LaNbMnGe2 (I-4m2)

The starting structure is a calculated one from the Alexandria database (agm005017043).

We optimised the atoms and lattice with plane-wave PBEsol in our DFT code, keeping the symmetry. We then ran the hybrid HSE06 (our DFT code) and r2SCAN (GPAW) on the result. For comparison we relaxed it with the machine-learned potential PET-OMat-S.

Computing times, on virtual CPUs of a shared AMD EPYC server
Method | k-points | One run
PBEsol (our DFT code) | 9×9×9 | 62 s on 1 CPU
r2SCAN (GPAW) | 9×9×9 | not given
HSE06 (our DFT code) | 9×9×9 | 88 s on 12 CPUs
HSE12 (our DFT code) | 9×9×9 | 91 s on 12 CPUs
PET-OMat-S | n/a | under 1 s on 1 CPU
PBEsol+DMFT (w2dynamics) | 10×10×10 | not given
One run is the wall time to compute the 5-atom cell from scratch, at fixed geometry with those k-points, plus any analysis of its bands, orbitals and charges, which differs between methods. DMFT's k-points and times are for primitive cells, which can have fewer atoms, and one run covers its bands and all the iterations of its loop.

The formation energy's elemental references include antiferromagnetic fcc Mn. HSE06 tends to make a metal's bands too wide and its moments too large, so a GGA is often nearer to measurement. The density of states is a broadened average over interpolated bands, and can be 20% or more from the value at the Fermi level itself. Bulk LaNbMnGe2 was computed with parallel spins. At its relaxed geometry under PBEsol, the lower of two antiparallel starts ends within 15 meV per magnetic atom, so the true order is left open.

The crystal is tetragonal (I-4m2). Its primitive cell in extended XYZ format, in Å:
5
Lattice="4.042 0 0 0 -4.042 0 -2.021 -2.021 -5.8723" pbc="T T T"
Mn 2.021 -4.042 -2.936
Ge 2.021 -2.021 -1.333
Ge 0 -4.042 -4.539
Nb 0 -2.021 -2.936
La 0 0 0

At 0 K, PBEsol finds no imaginary vibration at the zone centre.

Formation energy (eV/atom): PBEsol gives −0.495, PET-OMat-S gives −0.498
Spin moment per atom (μB): PBEsol gives 0.40, HSE06 gives 0.59, r2SCAN gives 0.50
Volume per atom (Å³): PBEsol gives 19.19, PET-OMat-S gives 20.21
Bulk modulus (GPa): PBEsol gives 97, PET-OMat-S gives 85
Density of states at E_F (states/eV per atom): PBEsol gives 0.68, HSE06 gives 0.29, r2SCAN gives 0.53
Shear modulus (GPa): PBEsol gives 45, PET-OMat-S gives 40

It has no band gap in PBEsol, and the states at the Fermi level are mainly Mn d and Nb d. It has none in HSE06 or HSE12 either. Dynamical mean-field theory (PBEsol+DMFT in w2dynamics; U = 6 eV and J = 0.76 eV on Mn d; U = 3 eV and J = 0.48 eV on Nb d; no 4f states) describes the paramagnet at 600 K. Such results depend on U and J. The paramagnet is a bad metal, in which d electrons of Mn scatter too strongly to form quasiparticles, so it has no mass enhancement. It has unscreened d moments of up to 2.4 μB.